Hexagonal TiMnIr6 from first principles

This crystal was built from TiCrIr6 (P-6m2) by replacing Cr by Mn.

Structure relaxed by r2SCAN in our DFT code. Also run on that structure: rev-vdW-DF2+SOC (VASP). Relaxed separately: PBEsol (our DFT code).

Computing times, on virtual CPUs of a shared AMD EPYC server
Method | k-points | One run
r2SCAN (our DFT code) | 8×8×9 | 3 min on 1 CPU
PBEsol (our DFT code) | 8×8×9 | 1.7 min on 1 CPU
rev-vdW-DF2+SOC (VASP) | 8×8×9 | not given
TPSS (VASP) | 8×8×9 | not given
OFR2 (VASP) | 8×8×9 | not given
One run is the wall time to compute the 8-atom cell from scratch, at fixed geometry with those k-points, plus any analysis of its bands, orbitals and charges, which differs between methods.

r2SCAN tends to overstate a metal's moments. The formation energy's elemental references include antiferromagnetic fcc Mn. The density of states is a broadened average over interpolated bands, and can be 20% or more from the value at the Fermi level itself. The spins were started parallel, and another order may lie lower.

data_TiMnIr6
_symmetry_space_group_name_H-M 'P-6m2'
_symmetry_Int_Tables_number 187
_cell_length_a 5.464
_cell_length_b 5.464
_cell_length_c 4.369
_cell_angle_alpha 90
_cell_angle_beta 90
_cell_angle_gamma 120
loop_
_atom_site_label
_atom_site_fract_x
_atom_site_fract_y
_atom_site_fract_z
Ti1 0.6667 0.3333 0
Mn1 0 0 0.5
Ir1 0.1642 0.3284 0
Ir2 0.0033 0.5017 0.5

Formation energy (eV/atom): r2SCAN gives −0.455, PBEsol gives −0.415
Spin moment per atom (μB): r2SCAN gives 0.31, PBEsol gives 0.08, rev-vdW-DF2+SOC gives 0.15
Volume per atom (Å³): r2SCAN gives 14.12, PBEsol gives 13.65
Bulk modulus (GPa): r2SCAN gives 288, PBEsol gives 299
Density of states at E_F (states/eV per atom): r2SCAN gives 0.83, PBEsol gives 0.71, rev-vdW-DF2+SOC gives 0.79
Shear modulus (GPa): r2SCAN gives 148, PBEsol gives 186

It has no band gap in r2SCAN, and the states at the Fermi level are mainly Ir d. The machine-learned potential SevenNet-0 disagrees on the shear modulus, giving 58 GPa.

At 0 K, PBEsol finds no imaginary vibration at the zone centre.